Relaxed structures: AgSnSb

Biaxial strain was applied to AgSnSb in the (0001) plane. Positive strain is tensile. The atoms and the rest of the lattice relaxed, so that the only stress is the imposed one.

AgSnSb (P3m1), relaxed in r2SCAN (our DFT code):
{"group": "P3m1", "cell": {"a": 4.191, "c": 5.046}, "sites": [["Ag", "1a", 0, 0, 0.0163], ["Sb", "1c", "2/3", "1/3", 0.6942], ["Sn", "1b", "1/3", "2/3", 0.3531]]}

AgSnSb (P3m1), relaxed in PBEsol (VASP):
{"group": "P3m1", "cell": {"a": 4.135, "c": 4.96}, "sites": [["Ag", "1a", 0, 0, 0.0139], ["Sb", "1c", "2/3", "1/3", 0.7159], ["Sn", "1b", "1/3", "2/3", 0.3338]]}

AgSnSb (P3m1), relaxed in vdW-DF2 (VASP):
{"group": "P3m1", "cell": {"a": 4.442, "c": 5.304}, "sites": [["Ag", "1a", 0, 0, 0.0103], ["Sb", "1c", "2/3", "1/3", 0.6933], ["Sn", "1b", "1/3", "2/3", 0.36]]}

AgSnSb (P3m1), relaxed in LAK (VASP):
{"group": "P3m1", "cell": {"a": 4.334, "c": 5.326}, "sites": [["Ag", "1a", 0, 0, 0.0088], ["Sb", "1c", "2/3", "1/3", 0.6809], ["Sn", "1b", "1/3", "2/3", 0.374]]}

AgSnSb (P3m1), relaxed in vdW-DF-C09 (SIESTA) (doubtful: it relaxed to a cell whose proportions differ from the given one's by over 8%):
{"group": "P3m1", "cell": {"a": 4.309, "c": 4.664}, "sites": [["Ag", "1a", 0, 0, 0.0136], ["Sb", "1c", "2/3", "1/3", 0.7219], ["Sn", "1b", "1/3", "2/3", 0.3281]]}

AgSnSb (P3m1), -0.5% biaxial strain in the (0001) plane, relaxed in r2SCAN (our DFT code) (doubtful):
{"group": "P3m1", "cell": {"a": 4.167, "c": 5.093}, "sites": [["Ag", "1a", 0, 0, 0.0168], ["Sb", "1c", "2/3", "1/3", 0.6936], ["Sn", "1b", "1/3", "2/3", 0.3532]]}

AgSnSb (P3m1), -0.5% biaxial strain in the (0001) plane, relaxed in PBEsol (VASP):
{"group": "P3m1", "cell": {"a": 4.114, "c": 5.003}, "sites": [["Ag", "1a", 0, 0, 0.0145], ["Sb", "1c", "2/3", "1/3", 0.7145], ["Sn", "1b", "1/3", "2/3", 0.3346]]}

AgSnSb (P3m1), -0.5% biaxial strain in the (0001) plane, relaxed in vdW-DF2 (VASP):
{"group": "P3m1", "cell": {"a": 4.42, "c": 5.344}, "sites": [["Ag", "1a", 0, 0, 0.011], ["Sb", "1c", "2/3", "1/3", 0.6929], ["Sn", "1b", "1/3", "2/3", 0.3597]]}

AgSnSb (P3m1), -0.5% biaxial strain in the (0001) plane, relaxed in vdW-DF-C09 (SIESTA) (doubtful: it relaxed to a cell whose proportions differ from the given one's by over 8%):
{"group": "P3m1", "cell": {"a": 4.289, "c": 4.698}, "sites": [["Ag", "1a", 0, 0, 0.014], ["Sb", "1c", "2/3", "1/3", 0.7202], ["Sn", "1b", "1/3", "2/3", 0.3294]]}

AgSnSb (P3m1), +0.5% biaxial strain in the (0001) plane, relaxed in r2SCAN (our DFT code):
{"group": "P3m1", "cell": {"a": 4.209, "c": 5.009}, "sites": [["Ag", "1a", 0, 0, 0.0159], ["Sb", "1c", "2/3", "1/3", 0.6952], ["Sn", "1b", "1/3", "2/3", 0.3526]]}

AgSnSb (P3m1), +0.5% biaxial strain in the (0001) plane, relaxed in PBEsol (VASP):
{"group": "P3m1", "cell": {"a": 4.156, "c": 4.913}, "sites": [["Ag", "1a", 0, 0, 0.0134], ["Sb", "1c", "2/3", "1/3", 0.7172], ["Sn", "1b", "1/3", "2/3", 0.333]]}

AgSnSb (P3m1), +0.5% biaxial strain in the (0001) plane, relaxed in vdW-DF2 (VASP):
{"group": "P3m1", "cell": {"a": 4.464, "c": 5.265}, "sites": [["Ag", "1a", 0, 0, 0.0091], ["Sb", "1c", "2/3", "1/3", 0.6944], ["Sn", "1b", "1/3", "2/3", 0.3601]]}

AgSnSb (P3m1), +0.5% biaxial strain in the (0001) plane, relaxed in vdW-DF-C09 (SIESTA) (doubtful: it relaxed to a cell whose proportions differ from the given one's by over 8%):
{"group": "P3m1", "cell": {"a": 4.332, "c": 4.618}, "sites": [["Ag", "1a", 0, 0, 0.0134], ["Sb", "1c", "2/3", "1/3", 0.7244], ["Sn", "1b", "1/3", "2/3", 0.3258]]}

AgSnSb (P3m1), +1% biaxial strain in the (0001) plane, relaxed in r2SCAN (our DFT code) (doubtful):
{"group": "P3m1", "cell": {"a": 4.23, "c": 4.968}, "sites": [["Ag", "1a", 0, 0, 0.0153], ["Sb", "1c", "2/3", "1/3", 0.6964], ["Sn", "1b", "1/3", "2/3", 0.3519]]}

AgSnSb (P3m1), +1% biaxial strain in the (0001) plane, relaxed in PBEsol (VASP):
{"group": "P3m1", "cell": {"a": 4.176, "c": 4.863}, "sites": [["Ag", "1a", 0, 0, 0.013], ["Sb", "1c", "2/3", "1/3", 0.7181], ["Sn", "1b", "1/3", "2/3", 0.3325]]}

AgSnSb (P3m1), +1% biaxial strain in the (0001) plane, relaxed in vdW-DF2 (VASP):
{"group": "P3m1", "cell": {"a": 4.487, "c": 5.228}, "sites": [["Ag", "1a", 0, 0, 0.0081], ["Sb", "1c", "2/3", "1/3", 0.6952], ["Sn", "1b", "1/3", "2/3", 0.3603]]}

AgSnSb (P3m1), +1% biaxial strain in the (0001) plane, relaxed in LAK (VASP):
{"group": "P3m1", "cell": {"a": 4.375, "c": 5.271}, "sites": [["Ag", "1a", 0, 0, 0.0073], ["Sb", "1c", "2/3", "1/3", 0.6814], ["Sn", "1b", "1/3", "2/3", 0.3749]]}

AgSnSb (P3m1), +1% biaxial strain in the (0001) plane, relaxed in vdW-DF-C09 (SIESTA) (doubtful: it relaxed to a cell whose proportions differ from the given one's by over 8%):
{"group": "P3m1", "cell": {"a": 4.353, "c": 4.576}, "sites": [["Ag", "1a", 0, 0, 0.0132], ["Sb", "1c", "2/3", "1/3", 0.7266], ["Sn", "1b", "1/3", "2/3", 0.3237]]}

AgSnSb (P3m1), +1% biaxial strain in the (0001) plane, other dimensions held, relaxed in r2SCAN (our DFT code) (doubtful):
{"group": "P3m1", "cell": {"a": 4.23, "c": 5.055}, "sites": [["Ag", "1a", 0, 0, 0.0151], ["Sb", "1c", "2/3", "1/3", 0.6934], ["Sn", "1b", "1/3", "2/3", 0.3552]]}

AgSnSb (P3m1), +1% biaxial strain in the (0001) plane, other dimensions held, relaxed in PBEsol (VASP):
{"group": "P3m1", "cell": {"a": 4.176, "c": 4.96}, "sites": [["Ag", "1a", 0, 0, 0.0124], ["Sb", "1c", "2/3", "1/3", 0.7174], ["Sn", "1b", "1/3", "2/3", 0.3339]]}

AgSnSb (P3m1), +1% biaxial strain in the (0001) plane, other dimensions held, relaxed in vdW-DF2 (VASP):
{"group": "P3m1", "cell": {"a": 4.487, "c": 5.305}, "sites": [["Ag", "1a", 0, 0, 0.008], ["Sb", "1c", "2/3", "1/3", 0.6934], ["Sn", "1b", "1/3", "2/3", 0.3622]]}

AgSnSb (P3m1), +1% biaxial strain in the (0001) plane, other dimensions held, relaxed in vdW-DF-C09 (SIESTA) (doubtful: it relaxed to a cell whose proportions differ from the given one's by over 8%):
{"group": "P3m1", "cell": {"a": 4.353, "c": 4.66}, "sites": [["Ag", "1a", 0, 0, 0.0118], ["Sb", "1c", "2/3", "1/3", 0.7245], ["Sn", "1b", "1/3", "2/3", 0.3273]]}
